Trigonal Sr2CoCu from first principles

Sr2CoCu was built from Sr2NiCu (R3m) by replacing Ni by Co.

Method
Our DFT code relaxed the cell in PBEsol, with our DFT code's soft PAW datasets, plane waves to 420 eV, Gaussian smearing of 0.1 eV. A copy was also relaxed with the hybrid HSE06 (our DFT code), the machine-learned potential MACE-MPA-0 and LDA (VASP).

Computing times, on virtual CPUs of a shared AMD EPYC server
Method | k-points | One run
PBEsol (our DFT code) | 10×10×10 | 1.7 min on 1 CPU
LDA (VASP) | 10×10×10 | not given
r2SCAN (our DFT code) | 10×10×10 | 2.6 min on 1 CPU
HSE06 (our DFT code) | 8×8×8 | 2 min on 12 CPUs
MACE-MPA-0 | n/a | under 1 s on 1 CPU
PBEsol+DMFT (w2dynamics) | 10×10×10 | not given
One run is the wall time to compute the 4-atom cell from scratch, at fixed geometry with those k-points, plus any analysis of its bands, orbitals and charges, which differs between methods. DMFT's k-points and times are for primitive cells, which can have fewer atoms, and one run covers its bands and all the iterations of its loop.

HSE06 tends to make a metal's bands too wide and its moments too large, so a GGA is often nearer to measurement. The density of states is a broadened average over interpolated bands, and can be 20% or more from the value at the Fermi level itself. The spins were started parallel, and another order may lie lower.

Structure
The crystal is trigonal (R3m). Its primitive cell in extended XYZ format, in Å:
4
Lattice="-2.0443 3.5409 0 2.0443 3.5409 0 2.0443 -1.1803 -7.7926" pbc="T T T"
Co 0 4.721 -1.985
Cu 0 2.361 -1.99
Sr 2.044 3.541 -0.014
Sr 2.044 3.541 -3.962

Properties
Formation energy (eV/atom): PBEsol gives 0.153, MACE-MPA-0 gives 0.117, LDA gives 0.114
Spin moment per atom (μB): PBEsol gives 0.06, HSE06 gives 0.48, LDA gives 0.00
Volume per atom (Å³): PBEsol gives 28.20, MACE-MPA-0 gives 30.39, LDA gives 26.87
Bulk modulus (GPa): PBEsol gives 27, MACE-MPA-0 gives 23
Density of states at E_F (states/eV per atom): PBEsol gives 0.80, HSE06 gives 0.58, LDA gives 0.75
Shear modulus (GPa): PBEsol gives 12, MACE-MPA-0 gives 12
Debye temperature from elasticity (K): PBEsol gives 181, MACE-MPA-0 gives 184
Highest phonon at Γ (cm⁻¹): PBEsol gives 239, MACE-MPA-0 gives 210

It has no band gap in PBEsol. It has none in HSE06 either. Dynamical mean-field theory (PBEsol+DMFT in w2dynamics; U = 7.3 eV and J = 0.88 eV on Co d) describes the paramagnet at 600 K. Such results depend on U and J. The paramagnet is a Fermi liquid. It has a mass enhancement of 1.6 and no large unscreened d moment.

Stability
At 0 K, PBEsol finds no imaginary vibration at the zone centre, though r2SCAN in our DFT code finds it unstable, with imaginary vibration at the zone centre (down to 173i cm⁻¹). In PBEsol it is unstable against its elements.